Relaxed structures: CaIn2Te4

In CaIn2Te4, every Ca atom was replaced by Mg or Cd. Each began in the structure of CaIn2Te4, and the atoms and the lattice relaxed within its symmetry.

CaIn2Te4 (I4/m), relaxed in PBEsol (our DFT code):
{"group": "I4/m", "cell": {"a": 8.295, "c": 7.103}, "sites": [["Ca", "2a", 0, 0, 0], ["In", "4d", 0, 0.5, 0.25], ["Te", "8h", 0.1767, 0.6956, 0.5]]}

CaIn2Te4 (I4/m), relaxed in r2SCAN (our DFT code):
{"group": "I4/m", "cell": {"a": 8.541, "c": 7.267}, "sites": [["Ca", "2a", 0, 0, 0], ["In", "4d", 0, 0.5, 0.25], ["Te", "8h", 0.1767, 0.6814, 0.5]]}

CaIn2Te4 (I4/m), relaxed in LDA (GPAW):
{"group": "I4/m", "cell": {"a": 8.171, "c": 6.998}, "sites": [["Ca", "2a", 0, 0, 0], ["In", "4d", 0, 0.5, 0.25], ["Te", "8h", 0.1763, 0.6984, 0.5]]}

CaIn2Te4 (I4/m), relaxed in mBEEF (VASP):
{"group": "I4/m", "cell": {"a": 8.733, "c": 7.301}, "sites": [["Ca", "2a", 0, 0, 0], ["In", "4d", 0, 0.5, 0.25], ["Te", "8h", 0.1696, 0.3226, 0]]}

MgIn2Te4 (I4/m), relaxed in PBEsol (our DFT code):
{"group": "I4/m", "cell": {"a": 8.111, "c": 7.191}, "sites": [["In", "4d", 0, 0.5, 0.25], ["Mg", "2a", 0, 0, 0], ["Te", "8h", 0.1845, 0.3052, 0]]}

MgIn2Te4 (I4/m), relaxed in r2SCAN (our DFT code):
{"group": "I4/m", "cell": {"a": 8.315, "c": 7.325}, "sites": [["In", "4d", 0, 0.5, 0.25], ["Mg", "2a", 0, 0, 0], ["Te", "8h", 0.172, 0.3053, 0]]}

MgIn2Te4 (I4/m), relaxed in LDA (GPAW):
{"group": "I4/m", "cell": {"a": 7.993, "c": 7.096}, "sites": [["In", "4d", 0, 0.5, 0.25], ["Mg", "2a", 0, 0, 0], ["Te", "8h", 0.1869, 0.3057, 0]]}

MgIn2Te4 (I4/m), relaxed in mBEEF (VASP):
{"group": "I4/m", "cell": {"a": 8.434, "c": 7.332}, "sites": [["In", "4d", 0, 0.5, 0.25], ["Mg", "2a", 0, 0, 0], ["Te", "8h", 0.1611, 0.3029, 0]]}

CdIn2Te4 (I4/m), relaxed in HSE06 (our DFT code):
{"group": "I4/m", "cell": {"a": 8.377, "c": 7.317}, "sites": [["Cd", "2a", 0, 0, 0], ["In", "4d", 0, 0.5, 0.25], ["Te", "8h", 0.1713, 0.3089, 0]]}

CdIn2Te4 (I4/m), relaxed in PBEsol (our DFT code):
{"group": "I4/m", "cell": {"a": 8.134, "c": 7.199}, "sites": [["Cd", "2a", 0, 0, 0], ["In", "4d", 0, 0.5, 0.25], ["Te", "8h", 0.1864, 0.3082, 0]]}

CdIn2Te4 (I4/m), relaxed in r2SCAN (our DFT code):
{"group": "I4/m", "cell": {"a": 8.352, "c": 7.327}, "sites": [["Cd", "2a", 0, 0, 0], ["In", "4d", 0, 0.5, 0.25], ["Te", "8h", 0.1747, 0.3094, 0]]}

CdIn2Te4 (I4/m), relaxed in LDA (CP2K):
{"group": "I4/m", "cell": {"a": 8.062, "c": 7.174}, "sites": [["Cd", "2a", 0, 0, 0], ["In", "4d", 0, 0.5, 0.25], ["Te", "8h", 0.1887, 0.3097, 0]]}
